Crystal record: In8Te2Se5S (Pm)

In8Te2Se5S was modelled from Ga8Te2Se5S (Pm; itself made from GaSe by substitution) by replacing Ga by In.

Structure relaxed by PBE+D3(BJ) in the program VASP. Also run on that structure: the hybrid HSE06 (VASP). Relaxed separately: the machine-learned potential MACE-MPA-0+D3(BJ).

Computing times, on virtual CPUs of a shared server
Method | k-points | One run
PBE+D3(BJ) (VASP) | 3×6×2 | 3.6 min on 6 CPUs
HSE06 (VASP) | 2×3×1 | 7.6 min on 6 CPUs
MACE-MPA-0+D3(BJ) | n/a | under 1 s on 1 CPU
One run is the wall time to compute the 16-atom cell from scratch, at fixed geometry with those k-points, plus any analysis of its bands, orbitals and charges, which differs between methods.

Spin-orbit coupling is left out of the properties listed below, though the crystal holds Te. The formation energy's elemental references include the S8 molecule.

The crystal is monoclinic (Pm). Its primitive cell in extended XYZ format, in Å:
16
Lattice="7.0648 0 0.0255 0 -4.0886 0 -0.0653 0 -17.0255" pbc="T T T"
S 4.627 -2.044 -10.225
In 2.283 -2.044 -14.133
In 1.164 0 -5.63
In 1.214 0 -2.844
In 2.305 -2.044 -11.336
In 5.807 0 -14.106
In 4.762 -2.044 -5.669
In 4.688 -2.044 -2.885
In 5.775 0 -11.304
Se 1.106 0 -15.392
Se 1.091 0 -10.091
Se 2.371 -2.044 -1.584
Se 5.921 0 -6.921
Se 4.642 -2.044 -15.38
Te 2.367 -2.044 -7.156
Te 5.873 0 -1.344

Method | Band gap (eV) | Formation energy (eV/atom) | Volume per atom (Å³) | Bulk modulus (GPa)
PBE+D3(BJ) | 0.28 | −0.422 | 30.74 | n/a
HSE06 | 0.99 | n/a | n/a | n/a
MACE-MPA-0+D3(BJ) | n/a | −0.448 | 31.23 | 28

The PBE+D3(BJ) gap is so narrow that the bands may be crossed or inverted.

At 0 K, MACE-MPA-0+D3(BJ) finds no imaginary vibration in a supercell of 32 atoms.